Relaxed structures: MgHg3Te4

One point defect at a time was put into MgHg3Te4: Te vacancy (site 1 of 3); Te vacancy (site 2 of 3); Te-on-Hg antisite (site 2 of 2). The perfect cell has 32 atoms. Its lattice was held, and the atoms relaxed.

MgHg3Te4 (Pmn21), relaxed in HSE06:
{"group": "Pmn2_1", "cell": {"a": 9.236, "b": 7.993, "c": 7.578}, "sites": [["Hg", "2a", 0, 0.834, 0.5007], ["Hg", "4b", 0.2498, 0.6666, 0.0011], ["Mg", "2a", 0, 0.167, 0.9999], ["Te", "2a", 0, 0.1676, 0.3703], ["Te", "2a", 0, 0.8368, 0.876], ["Te", "4b", 0.2478, 0.3317, 0.8764]]}

MgHg3Te4 (Pmn21), relaxed in PBEsol:
{"group": "Pmn2_1", "cell": {"a": 9.169, "b": 7.932, "c": 7.529}, "sites": [["Hg", "2a", 0, 0.8338, 0.5001], ["Hg", "4b", 0.2495, 0.6661, 0.0008], ["Mg", "2a", 0, 0.1665, 0.0006], ["Te", "2a", 0, 0.1678, 0.3722], ["Te", "2a", 0, 0.8356, 0.8753], ["Te", "4b", 0.2485, 0.3318, 0.8759]]}

A neutral Te vacancy (site 1 of 3) in MgHg3Te4 (Pmn21), 32-atom cell, relaxed in HSE06:
31
Lattice="0 7.9927 7.5783 0 -7.9927 7.5783 9.2361 0 7.5783" pbc="T T T"
Hg 0 1.351 3.619
Te 0 -1.259 4.757
Te 2.288 2.668 4.766
Hg 2.426 -5.222 7.318
Hg 4.663 -1.222 7.592
Mg 0 -1.108 7.573
Hg 2.175 2.648 7.668
Mg 0 6.862 7.7
Te 0 -6.46 8.42
Te 2.292 -2.57 8.432
Te 6.982 -2.576 8.468
Te 4.623 1.449 8.544
Te 2.254 5.417 8.468
Te 0 1.351 8.806
Hg 2.844 -2.909 11.131
Hg 6.392 5.084 11.131
Mg 4.646 -6.53 11.369
Hg 6.983 -2.73 11.361
Mg 4.59 1.463 11.369
Hg 2.253 5.262 11.361
Te 7.061 -5.41 12.153
Te 2.175 2.582 12.153
Te 4.691 -1.209 12.294
Te 6.948 2.668 12.344
Te 4.545 6.783 12.294
Hg 0 -0.126 12.515
Hg 6.81 -5.222 14.897
Hg 4.573 -1.222 15.17
Hg 7.061 2.648 15.247
Te 6.944 -2.57 16.01
Te 4.613 1.449 16.123

A neutral Te vacancy (site 1 of 3) in MgHg3Te4 (Pmn21), 32-atom cell, relaxed in PBEsol:
31
Lattice="0 7.9323 7.5292 0 -7.9323 7.5292 9.1695 0 7.5292" pbc="T T T"
Hg 0 1.306 3.598
Te 0 -1.269 4.745
Te 2.251 2.628 4.77
Hg 2.391 -5.192 7.258
Mg 0 6.833 7.474
Hg 4.623 -1.24 7.552
Mg 0 -1.061 7.56
Hg 2.167 2.618 7.654
Te 0 -6.407 8.365
Te 2.271 -2.567 8.382
Te 6.955 -2.552 8.394
Te 2.215 5.38 8.394
Te 4.605 1.428 8.483
Te 0 1.366 8.859
Hg 2.821 -2.909 11.071
Hg 6.349 5.023 11.071
Mg 4.613 -6.477 11.304
Hg 6.931 -2.699 11.257
Mg 4.556 1.456 11.304
Hg 2.239 5.234 11.257
Te 7.057 -5.382 12.05
Te 2.112 2.55 12.05
Te 4.668 -1.216 12.223
Te 4.502 6.716 12.223
Te 6.919 2.628 12.299
Hg 0 0.089 12.406
Hg 6.779 -5.192 14.787
Hg 4.546 -1.24 15.082
Hg 7.002 2.618 15.183
Te 6.899 -2.567 15.911
Te 4.565 1.428 16.012

A neutral Te vacancy (site 1 of 3) in MgHg3Te4 (Pmn21), 32-atom cell, relaxed in r2SCAN:
31
Lattice="0 7.9979 7.5924 0 -7.9979 7.5924 9.2445 0 7.5924" pbc="T T T"
Hg 0 1.322 3.591
Te 0 -1.268 4.778
Te 2.273 2.673 4.784
Hg 2.443 -5.21 7.31
Hg 4.665 -1.219 7.622
Mg 0 -1.103 7.592
Hg 2.171 2.638 7.696
Mg 0 6.874 7.667
Te 0 -6.461 8.409
Te 2.285 -2.565 8.455
Te 7 -2.573 8.472
Te 2.245 5.425 8.472
Te 4.634 1.461 8.577
Te 0 1.342 8.861
Hg 2.842 -2.901 11.166
Hg 6.403 5.097 11.166
Mg 4.636 -6.522 11.403
Hg 6.985 -2.742 11.372
Mg 4.608 1.476 11.403
Hg 2.26 5.256 11.372
Te 7.078 -5.43 12.162
Te 2.166 2.568 12.162
Te 4.701 -1.2 12.325
Te 4.543 6.798 12.325
Te 6.972 2.673 12.376
Hg 0 -0.17 12.511
Hg 6.801 -5.21 14.902
Hg 4.579 -1.219 15.215
Hg 7.073 2.638 15.288
Te 6.959 -2.565 16.047
Te 4.61 1.461 16.17

A neutral Te vacancy (site 2 of 3) in MgHg3Te4 (Pmn21), 32-atom cell, relaxed in HSE06:
31
Lattice="0 7.9927 7.5783 0 -7.9927 7.5783 9.2361 0 7.5783" pbc="T T T"
Hg 0 1.35 4.537
Te 2.401 2.718 4.732
Te 0 -1.412 4.801
Mg 0 5.968 7.346
Hg 1.388 -5.414 7.607
Hg 4.548 -1.201 7.586
Hg 2.578 2.653 7.611
Mg 0 -1.297 7.655
Te 0 1.414 8.361
Te 2.289 -2.679 8.469
Te 4.976 1.428 8.479
Te 6.867 -2.662 8.551
Te 2.369 5.331 8.551
Hg 0 1.613 11.154
Mg 4.612 -6.697 11.259
Hg 2.252 -2.564 11.276
Mg 4.624 1.296 11.259
Hg 6.984 5.428 11.276
Hg 6.87 -2.736 11.42
Hg 2.366 5.257 11.42
Te 6.892 -5.395 12.327
Te 4.604 -1.302 12.3
Te 0 -1.216 12.314
Te 2.344 2.598 12.327
Te 6.836 2.718 12.311
Te 4.632 6.691 12.3
Hg 7.848 -5.414 15.185
Hg 4.688 -1.201 15.164
Hg 6.658 2.653 15.189
Te 6.947 -2.679 16.047
Te 4.261 1.428 16.058

A neutral Te vacancy (site 2 of 3) in MgHg3Te4 (Pmn21), 32-atom cell, relaxed in PBEsol:
31
Lattice="0 7.9323 7.5292 0 -7.9323 7.5292 9.1695 0 7.5292" pbc="T T T"
Hg 0 1.334 4.527
Te 2.385 2.711 4.693
Te 0 -1.415 4.771
Mg 0 5.973 7.305
Hg 4.511 -1.183 7.548
Hg 2.54 2.645 7.544
Hg 1.383 -5.413 7.574
Mg 0 -1.308 7.617
Te 0 1.409 8.296
Te 2.289 -2.695 8.41
Te 4.955 1.444 8.392
Te 6.804 -2.635 8.508
Te 2.366 5.297 8.508
Hg 0 1.599 11.077
Mg 4.586 -6.648 11.165
Hg 2.235 -2.539 11.203
Mg 4.584 1.284 11.165
Hg 6.934 5.393 11.203
Hg 6.824 -2.723 11.353
Hg 2.346 5.21 11.353
Te 4.57 -1.298 12.229
Te 0 -1.172 12.211
Te 6.784 2.711 12.222
Te 4.599 6.634 12.229
Te 6.847 -5.36 12.274
Te 2.323 2.572 12.274
Hg 7.787 -5.413 15.103
Hg 4.658 -1.183 15.078
Hg 6.63 2.645 15.074
Te 6.881 -2.695 15.939
Te 4.215 1.444 15.921

A neutral Te vacancy (site 2 of 3) in MgHg3Te4 (Pmn21), 32-atom cell, relaxed in r2SCAN:
31
Lattice="0 7.9979 7.5924 0 -7.9979 7.5924 9.2445 0 7.5924" pbc="T T T"
Hg 0 1.353 4.533
Te 2.403 2.738 4.72
Te 0 -1.416 4.803
Mg 0 5.964 7.367
Hg 4.521 -1.199 7.603
Hg 2.578 2.667 7.601
Hg 1.383 -5.503 7.67
Mg 0 -1.313 7.654
Te 0 1.404 8.358
Te 2.279 -2.711 8.475
Te 4.977 1.43 8.501
Te 6.868 -2.654 8.57
Te 2.376 5.344 8.57
Hg 0 1.681 11.143
Mg 4.617 -6.694 11.285
Hg 2.231 -2.526 11.282
Mg 4.627 1.304 11.285
Hg 7.013 5.472 11.282
Hg 6.868 -2.751 11.446
Hg 2.377 5.247 11.446
Te 4.606 -1.295 12.323
Te 6.841 2.738 12.312
Te 4.639 6.703 12.323
Te 6.895 -5.406 12.375
Te 0 -1.174 12.363
Te 2.349 2.592 12.375
Hg 4.723 -1.199 15.195
Hg 6.667 2.667 15.194
Hg 7.861 -5.503 15.262
Te 6.965 -2.711 16.067
Te 4.267 1.43 16.093

A neutral Te-on-Hg antisite (site 2 of 2) in MgHg3Te4 (Pmn21), 32-atom cell, relaxed in HSE06:
32
Lattice="0 7.9927 7.5783 0 -7.9927 7.5783 9.2361 0 7.5783" pbc="T T T"
Hg 0.164 1.391 3.61
Te 2.324 2.62 4.762
Hg 2.294 -5.341 7.477
Hg 4.652 -1.414 7.475
Te 2.297 -2.645 8.415
Te 6.97 -2.654 8.516
Te 2.334 2.648 8.471
Te 2.332 5.567 8.642
Te 4.851 1.206 8.656
Hg 2.329 -2.871 11.22
Mg 4.52 -6.607 11.272
Hg 6.912 -2.645 11.375
Mg 4.621 1.335 11.438
Hg 6.925 5.304 11.406
Hg 2.259 5.405 11.509
Te 4.556 -1.336 12.24
Te 6.961 2.617 12.234
Te 6.831 -5.329 12.263
Te 0.052 -1.427 12.312
Te 9.169 -1.255 12.333
Te 2.284 2.664 12.251
Te 4.642 6.735 12.261
Hg 4.715 -1.294 15.026
Hg 6.857 2.743 15.02
Hg 6.966 -5.217 15.055
Mg 9.235 -1.341 15.112
Mg 9.226 6.632 15.088
Te 9.21 -6.7 15.971
Te 6.955 -2.624 16.108
Te 4.617 1.35 16.058
Te 9.038 1.232 16.212
Hg 9.152 1.251 19.075

A neutral Te-on-Hg antisite (site 2 of 2) in MgHg3Te4 (Pmn21), 32-atom cell, relaxed in PBEsol:
32
Lattice="0 7.9323 7.5292 0 -7.9323 7.5292 9.1695 0 7.5292" pbc="T T T"
Hg 0.166 1.392 3.585
Te 2.246 2.634 4.85
Hg 2.276 -5.308 7.394
Hg 4.622 -1.42 7.406
Mg 0.014 -1.334 7.476
Te 2.298 -2.647 8.363
Te 2.358 2.593 8.429
Te 6.913 -2.646 8.466
Te 4.887 1.162 8.6
Te 2.338 5.511 8.579
Hg 2.335 -2.859 11.146
Mg 4.424 -6.523 11.239
Hg 6.862 -2.62 11.302
Mg 4.571 1.336 11.364
Hg 6.889 5.268 11.351
Hg 2.246 5.373 11.424
Te 6.912 2.594 12.149
Te 2.236 2.65 12.14
Te 6.764 -5.281 12.183
Te 0.075 -1.413 12.21
Te 4.52 -1.325 12.161
Te 9.102 -1.232 12.235
Te 4.611 6.691 12.168
Hg 4.699 -1.283 14.927
Hg 6.779 2.715 14.915
Hg 6.938 -5.157 14.952
Mg 9.16 6.563 14.976
Te 9.153 -6.654 15.868
Te 6.914 -2.594 16.024
Te 4.563 1.336 15.973
Te 8.956 1.235 16.093
Hg 9.052 1.242 18.931

A neutral Te-on-Hg antisite (site 2 of 2) in MgHg3Te4 (Pmn21), 32-atom cell, relaxed in r2SCAN:
32
Lattice="0 7.9979 7.5924 0 -7.9979 7.5924 9.2445 0 7.5924" pbc="T T T"
Hg 0.204 1.392 3.564
Te 2.311 2.63 4.805
Hg 2.291 -5.35 7.486
Hg 4.691 -1.425 7.468
Mg 0.002 6.619 7.523
Te 2.305 -2.637 8.402
Te 6.991 -2.662 8.543
Te 2.338 2.637 8.496
Te 4.876 1.196 8.679
Te 2.345 5.576 8.664
Hg 2.343 -2.907 11.19
Mg 4.514 -6.599 11.315
Hg 6.905 -2.626 11.415
Mg 4.629 1.341 11.458
Hg 6.935 5.3 11.47
Hg 2.239 5.399 11.542
Te 6.978 2.598 12.249
Te 6.831 -5.326 12.28
Te 0.073 -1.447 12.342
Te 4.536 -1.328 12.263
Te 2.288 2.656 12.272
Te 4.639 6.746 12.272
Te 9.169 -1.238 12.365
Hg 4.742 -1.288 15.048
Hg 6.832 2.75 15.029
Hg 6.951 -5.183 15.071
Mg 9.241 -1.327 15.144
Te 9.2 -6.711 15.971
Te 4.609 1.355 16.114
Te 6.973 -2.61 16.163
Te 9.022 1.237 16.249
Hg 9.153 1.232 19.124
